Relaxed structures: SnGeSe2

In a sheet of SnGeSe2, a fraction x of the Sn atoms was replaced by Pb. Every composition used one cell of 12 atoms with 3 of these sites, and the atoms and the in-plane lattice relaxed.

A sheet of SnGeSe2, relaxed in PBEsol (GPAW):
12
Lattice="-4.2392 8.1325 0 -4.2466 -4.0703 0 0 0 15.9669" pbc="T T F"
Sn -3.924 -1.02 6.727
Sn -3.922 3.048 6.727
Sn -3.919 7.115 6.727
Se -6.188 1.015 6.794
Se -1.944 1.018 6.794
Se -6.186 5.082 6.794
Ge -5.907 1.01 9.298
Ge -1.663 1.012 9.298
Ge -5.905 5.077 9.298
Se -4.162 -1.017 9.403
Se -4.159 3.05 9.403
Se -4.157 7.118 9.403

A sheet of SnGeSe2, relaxed in PBE (CP2K):
12
Lattice="-4.5163 8.2355 0 -4.523 -4.1212 0 0 0 15.9669" pbc="T T F"
Sn -4.089 -1.031 6.663
Sn -4.086 3.088 6.663
Sn -4.084 7.207 6.663
Se -6.643 1.027 6.825
Se -2.122 1.029 6.825
Se -6.641 5.146 6.825
Se -4.52 -1.032 9.375
Ge -6.245 1.026 9.357
Ge -1.724 1.028 9.357
Se -4.518 3.087 9.375
Ge -6.243 5.144 9.357
Se -4.515 7.206 9.375

A sheet of Sn2PbGe3Se6, relaxed in PBEsol (GPAW):
12
Lattice="-4.2703 8.1581 0 -4.2792 -4.0839 0 0 0 15.7154" pbc="T T F"
Pb -3.958 -1.023 6.492
Se -1.94 1.049 6.641
Sn -3.948 3.057 6.575
Se -6.2 5.056 6.616
Sn -3.952 7.144 6.568
Se -6.269 1.026 6.654
Ge -1.66 1.03 9.148
Ge -5.944 5.094 9.123
Ge -5.941 0.999 9.159
Se -4.207 3.053 9.246
Se -4.2 7.14 9.237
Se -4.207 -1.02 9.258

A sheet of Sn2PbGe3Se6, relaxed in PBE (CP2K):
12
Lattice="-4.5164 8.2831 0 -4.5248 -4.146 0 0 0 15.7154" pbc="T T F"
Pb -4.128 -1.041 6.457
Sn -4.089 3.113 6.518
Sn -4.091 7.248 6.508
Se -2.086 1.075 6.642
Se -6.614 5.132 6.633
Se -6.657 1.032 6.685
Ge -6.239 1.024 9.223
Ge -1.723 1.046 9.183
Se -4.517 3.098 9.226
Ge -6.245 5.17 9.169
Se -4.526 7.245 9.211
Se -4.527 -1.033 9.261

A sheet of SnPb2Ge3Se6, relaxed in PBEsol (GPAW):
12
Lattice="-4.3007 8.1882 0 -4.3085 -4.0984 0 0 0 15.7286" pbc="T T F"
Pb -3.995 3.075 6.513
Pb -3.979 7.161 6.518
Sn -3.982 -1.021 6.582
Se -6.222 1.007 6.621
Se -1.976 0.994 6.643
Se -6.286 5.158 6.665
Ge -5.975 1.03 9.135
Se -4.25 -1.03 9.247
Ge -1.67 1.007 9.152
Ge -5.967 5.113 9.176
Se -4.248 3.073 9.27
Se -4.244 7.163 9.277

A sheet of SnPb2Ge3Se6, relaxed in PBE (CP2K):
12
Lattice="-4.5149 8.3347 0 -4.5224 -4.1714 0 0 0 15.7286" pbc="T T F"
Sn -4.099 -1.038 6.529
Pb -4.139 3.119 6.478
Pb -4.125 7.297 6.485
Se -6.572 1.035 6.615
Se -2.108 1.001 6.659
Se -6.609 5.248 6.666
Se -4.525 -1.054 9.23
Ge -6.243 1.044 9.162
Ge -1.717 1.029 9.201
Ge -6.232 5.211 9.214
Se -4.532 3.128 9.273
Se -4.516 7.294 9.285

A sheet of PbGeSe2, relaxed in PBEsol (GPAW):
12
Lattice="-4.3322 8.2231 0 -4.334 -4.1126 0 0 0 15.7418" pbc="T T F"
Pb -4.022 -1.029 6.534
Pb -4.021 3.083 6.534
Pb -4.02 7.195 6.534
Se -6.293 1.029 6.644
Se -1.959 1.03 6.644
Se -6.292 5.141 6.644
Ge -6.003 1.023 9.162
Ge -1.669 1.023 9.162
Ge -6.002 5.135 9.162
Se -4.288 -1.026 9.286
Se -4.288 3.086 9.286
Se -4.287 7.198 9.286

A sheet of PbGeSe2, relaxed in PBE (CP2K):
12
Lattice="-4.5139 8.3883 0 -4.5153 -4.1949 0 0 0 15.7418" pbc="T T F"
Pb -4.143 -1.049 6.502
Pb -4.143 3.145 6.502
Pb -4.142 7.34 6.502
Se -6.573 1.049 6.637
Se -2.059 1.05 6.637
Se -6.573 5.244 6.637
Ge -6.228 1.045 9.192
Ge -1.713 1.046 9.192
Ge -6.228 5.24 9.192
Se -4.524 -1.048 9.295
Se -4.523 3.147 9.295
Se -4.523 7.341 9.295
